Relaxed structures: HfZrO4

One point defect at a time was put into HfZrO4: O vacancy; Zr-on-Hf antisite; O interstitial. The perfect cell has 24 atoms. Its lattice was held, and the atoms relaxed.

A neutral O vacancy in HfZrO4 (I41/a), 24-atom cell, relaxed in PBEsol (Quantum ESPRESSO):
23
Lattice="3.5749 0 -5.1604 -3.5749 0 -5.1604 0 7.1497 0" pbc="T T T"
O 0.059 5.365 -9.291
O -0.022 1.783 -9.221
Hf -1.779 1.792 -7.733
Zr 1.671 1.795 -7.687
O -0.009 5.377 -6.68
O -1.754 0.133 -6.202
O 1.745 0.052 -6.204
O -1.787 3.464 -6.212
O 1.776 3.541 -6.212
Zr -0.008 3.565 -5.164
Hf 3.569 3.555 -5.159
Hf -0.008 7.117 -5.131
O 0.126 1.782 -4.241
O -0.03 5.351 -4.081
O -1.763 0.013 -3.616
O -1.803 3.56 -3.626
O 1.837 3.6 -3.626
O 1.802 7.12 -3.617
Hf -1.798 5.359 -2.608
Zr 1.794 5.357 -2.59
O -0.028 1.791 -1.557
O 0.003 5.369 -1.516
Zr -0.007 0.022 -0.018

A neutral O interstitial in HfZrO4 (I41/a), 24-atom cell, relaxed in PBEsol (Quantum ESPRESSO):
25
Lattice="3.5749 0 -5.1604 -3.5749 0 -5.1604 0 7.1497 0" pbc="T T T"
O 0.182 5.402 -9.428
O 0.039 1.828 -9.189
O -0.062 5.903 -6.962
O 0.71 4.698 -6.663
O -0.068 1.743 -6.622
O 1.898 0.073 -6.342
O -1.864 7.09 -6.327
O -1.66 3.844 -6.178
O 1.877 3.018 -5.948
Zr -3.551 0.116 -5.18
Hf 0.029 0.113 -5.241
Hf -3.462 3.581 -5.199
Zr 0.053 3.48 -5.079
O 0.004 5.43 -4.231
O 0.104 1.752 -4.003
O -1.696 0.163 -3.822
O 1.826 7.132 -3.766
O -1.675 3.558 -3.639
O 1.817 3.616 -3.588
Hf -1.7 5.52 -2.926
Hf 1.858 1.732 -2.684
Zr 1.611 5.358 -2.611
Zr -1.702 1.842 -2.495
O -0.141 5.128 -1.646
O 0.213 1.888 -1.497
